Pt2P (P4/mmm)

This crystal was modelled from Ni2B (I4/mcm) by replacing B by P, then replacing Ni by Pt.

Method
Structure relaxed by r2SCAN in the program VASP. Also run on that structure: the hybrid HSE06 (VASP) and RPA@r2SCAN (VASP). Relaxed separately: the machine-learned potential MACE-MPA-0.

Computing times, on virtual CPUs of a shared AMD EPYC server
Method | k-points | One run
r2SCAN (VASP) | 10×10×10 | not given
r2SCAN (GPAW) | 10×10×10 | 2.1 min on 8 CPUs
SCAN (VASP) | 10×10×10 | not given
SCAN+rVV10 (VASP) | 10×10×10 | not given
HSE06 (VASP) | 8×8×8 | not given
HSE12s (VASP) | 8×8×8 | not given
RPA@r2SCAN (VASP) | n/a | not given
MACE-MPA-0 | n/a | under 1 s on 1 CPU
One run is the wall time to compute the 6-atom cell from scratch, at fixed geometry with those k-points, plus any analysis of its bands, orbitals and charges, which differs between methods. HSE06 (VASP) takes its exact exchange from every second k-point along each axis. The RPA's time for a cell covers about twenty starts of its program, on the primitive cell and several k-meshes, which count as one run.

A machine-learned potential finds that this structure, once disturbed, distorts and gains at least 99 meV per atom. The formation energy's elemental references include orthorhombic P. The RPA's numerical error is about 5 meV per atom in a crystal with a clear gap and 15 in one without, or at times three times that, so it doesn't resolve smaller differences. HSE06 tends to make a metal's bands too wide and its moments too large, so a GGA is often nearer to measurement. The density of states is a broadened average over interpolated bands, and can be 20% or more from the value at the Fermi level itself.

Structure
data_Pt2P
_symmetry_space_group_name_H-M 'P4/mmm'
_symmetry_Int_Tables_number 123
_cell_length_a 3.825
_cell_length_b 3.825
_cell_length_c 3.256
_cell_angle_alpha 90
_cell_angle_beta 90
_cell_angle_gamma 90
loop_
_atom_site_label
_atom_site_fract_x
_atom_site_fract_y
_atom_site_fract_z
P1 0 0 0.5
Pt1 0 0.5 0

Properties
Property | Method and value
Formation energy (eV/atom) | r2SCAN gives −0.232, RPA@r2SCAN gives −0.131, MACE-MPA-0 gives −0.149
Volume per atom (Å³) | r2SCAN gives 15.88, MACE-MPA-0 gives 16.03
Bulk modulus (GPa) | MACE-MPA-0 gives 171
Density of states within 0.4 eV of E_F (states/eV per atom) | r2SCAN gives 0.36, HSE06 gives 0.29

It has no band gap in r2SCAN, and the states at the Fermi level are mainly Pt d. It has none in HSE06 or HSE12s either.

Stability
At 0 K, MACE-MPA-0 finds it unstable, with imaginary vibration at the zone centre (down to 71i cm⁻¹).